Relaxed structures: Zr2HfSnTe8

Biaxial strain was applied to a sheet of Zr2HfSnTe8 in its plane. Positive strain is tensile. Only the atoms relaxed in the strained cells.

A sheet of Zr2HfSnTe8, relaxed in PBE (VASP):
12
Lattice="8.1013 0 0 0 7.009 0 0 0 16.5692" pbc="T T F"
Te 4.051 2.303 6.502
Te 0 2.476 6.497
Te 2.143 5.81 6.5
Te 5.959 5.81 6.5
Sn 0 0 8.285
Hf 4.051 0 8.285
Zr 2.042 3.505 8.285
Zr 6.059 3.505 8.285
Te 2.143 1.199 10.069
Te 5.959 1.199 10.069
Te 0 4.533 10.072
Te 4.051 4.706 10.067

A sheet of Zr2HfSnTe8, -1.6% biaxial strain in its plane, relaxed in PBE (VASP):
12
Lattice="7.9714 0 0 0 6.8973 0 0 0 16.5692" pbc="T T F"
Te 3.986 2.264 6.477
Te 0 2.437 6.468
Te 2.106 5.718 6.47
Te 5.866 5.718 6.47
Sn 0 0 8.285
Hf 3.986 0 8.285
Zr 2.01 3.449 8.285
Zr 5.961 3.449 8.285
Te 2.106 1.179 10.099
Te 5.866 1.179 10.099
Te 0 4.46 10.101
Te 3.986 4.633 10.092

A sheet of Zr2HfSnTe8, -0.8% biaxial strain in its plane, relaxed in PBE (VASP):
12
Lattice="8.0362 0 0 0 6.9534 0 0 0 16.5692" pbc="T T F"
Te 4.018 2.284 6.489
Te 0 2.457 6.483
Te 2.124 5.764 6.485
Te 5.912 5.764 6.485
Sn 0 0 8.285
Hf 4.018 0 8.285
Zr 2.026 3.477 8.285
Zr 6.01 3.477 8.285
Te 2.124 1.189 10.084
Te 5.912 1.189 10.084
Te 0 4.496 10.087
Te 4.018 4.67 10.08

A sheet of Zr2HfSnTe8, +0.8% biaxial strain in its plane, relaxed in PBE (VASP):
12
Lattice="8.1659 0 0 0 7.0656 0 0 0 16.5692" pbc="T T F"
Te 4.083 2.323 6.515
Te 0 2.496 6.511
Te 2.161 5.856 6.515
Te 6.005 5.856 6.515
Sn 0 0 8.285
Hf 4.083 0 8.285
Zr 2.058 3.533 8.285
Zr 6.108 3.533 8.285
Te 2.161 1.209 10.054
Te 6.005 1.209 10.054
Te 0 4.57 10.058
Te 4.083 4.743 10.055

A sheet of Zr2HfSnTe8, +1.6% biaxial strain in its plane, relaxed in PBE (VASP):
12
Lattice="8.2307 0 0 0 7.1216 0 0 0 16.5692" pbc="T T F"
Te 4.115 2.343 6.528
Te 0 2.515 6.526
Te 2.18 5.902 6.531
Te 6.051 5.902 6.531
Sn 0 0 8.285
Hf 4.115 0 8.285
Zr 2.074 3.561 8.285
Zr 6.157 3.561 8.285
Te 2.18 1.22 10.039
Te 6.051 1.22 10.039
Te 0 4.607 10.044
Te 4.115 4.779 10.042
